Relaxed structures: UV2

One point defect at a time was put into UV2: V vacancy; U vacancy. The perfect cell has 24 atoms. In each cell the atoms and the lattice relaxed.

UV2 (Fd-3m), relaxed in TM (VASP):
{"group": "Fd-3m", "origin": 2, "cell": {"a": 7.251}, "sites": [["U", "8a", 0.125, 0.125, 0.125], ["V", "16d", 0, 0, 0.5]]}

A neutral V vacancy in UV2 (Fd-3m), 24-atom cell, relaxed in r2SCAN (our DFT code):
{"group": "R-3m", "cell": {"a": 10.483, "c": 11.539}, "sites": [["U", "6c", 0, 0, 0.1382], ["U", "18h", 0.0397, 0.5199, 0.8903], ["V", "9d", 0, 0.5, 0.5], ["V", "18f", 0, 0.2505, 0], ["V", "18h", 0.0815, 0.163, 0.6081]]}

A neutral V vacancy in UV2 (Fd-3m), 24-atom cell, relaxed in PBEsol (VASP):
{"group": "R-3m", "cell": {"a": 10.391, "c": 11.441}, "sites": [["U", "6c", 0, 0, 0.1402], ["U", "18h", 0.0391, 0.5196, 0.8885], ["V", "9d", 0, 0.5, 0.5], ["V", "18f", 0, 0.251, 0], ["V", "18h", 0.0815, 0.1631, 0.6094]]}

A neutral V vacancy in UV2 (Fd-3m), 24-atom cell, relaxed in PBEsol+SOC (our DFT code):
{"group": "R-3m", "cell": {"a": 10.396, "c": 11.466}, "sites": [["U", "6c", 0, 0, 0.1401], ["U", "18h", 0.038, 0.519, 0.888], ["V", "9d", 0, 0.5, 0.5], ["V", "18f", 0, 0.2506, 0], ["V", "18h", 0.0815, 0.1631, 0.6103]]}

A neutral U vacancy in UV2 (Fd-3m), 24-atom cell, relaxed in r2SCAN (our DFT code):
{"group": "P-43m", "cell": {"a": 7.244}, "sites": [["U", "3c", 0, 0.5, 0.5], ["U", "4e", 0.2464, 0.2464, 0.2464], ["V", "4e", 0.3736, 0.3736, 0.6264], ["V", "12i", 0.1237, 0.1237, 0.6233]]}

A neutral U vacancy in UV2 (Fd-3m), 24-atom cell, relaxed in PBEsol (VASP):
{"group": "P-43m", "cell": {"a": 7.172}, "sites": [["U", "3c", 0, 0.5, 0.5], ["U", "4e", 0.2483, 0.2483, 0.2483], ["V", "4e", 0.3734, 0.3734, 0.6266], ["V", "12i", 0.123, 0.123, 0.6249]]}

A neutral U vacancy in UV2 (Fd-3m), 24-atom cell, relaxed in PBEsol+SOC (our DFT code):
{"group": "P-43m", "cell": {"a": 7.184}, "sites": [["U", "3c", 0, 0.5, 0.5], ["U", "4e", 0.2459, 0.2459, 0.2459], ["V", "4e", 0.3739, 0.3739, 0.6261], ["V", "12i", 0.1241, 0.1241, 0.6237]]}

A neutral U vacancy in UV2 (Fd-3m), 24-atom cell, relaxed in TM (VASP):
{"group": "P-43m", "cell": {"a": 7.23}, "sites": [["U", "3c", 0, 0.5, 0.5], ["U", "4e", 0.2476, 0.2476, 0.2476], ["V", "4e", 0.3738, 0.3738, 0.6262], ["V", "12i", 0.1235, 0.1235, 0.6245]]}
